Relaxed structures: MnCoS

The Mn and S atoms of MnCoS were arranged in different patterns on the sites that they share. All patterns used one cell of 12 atoms with 8 of these sites, and the atoms and the lattice relaxed.

MnCoS (P42/mmc), spin-polarized, relaxed in PBEsol (VASP):
{"group": "P4_2/mmc", "cell": {"a": 3.572, "c": 6.181}, "sites": [["Co", "2d", 0, 0.5, 0.5], ["Mn", "2e", 0, 0, 0.25], ["S", "2f", 0.5, 0.5, 0.25]]}

MnCoS (P4/nmm), spin-polarized, relaxed in PBEsol (VASP):
{"group": "P4/nmm", "origin": 2, "cell": {"a": 4.122, "c": 4.692}, "sites": [["Co", "2c", 0.25, 0.25, 0.6875], ["Mn", "2a", 0.25, 0.75, 0], ["S", "2b", 0.25, 0.75, 0.5]]}
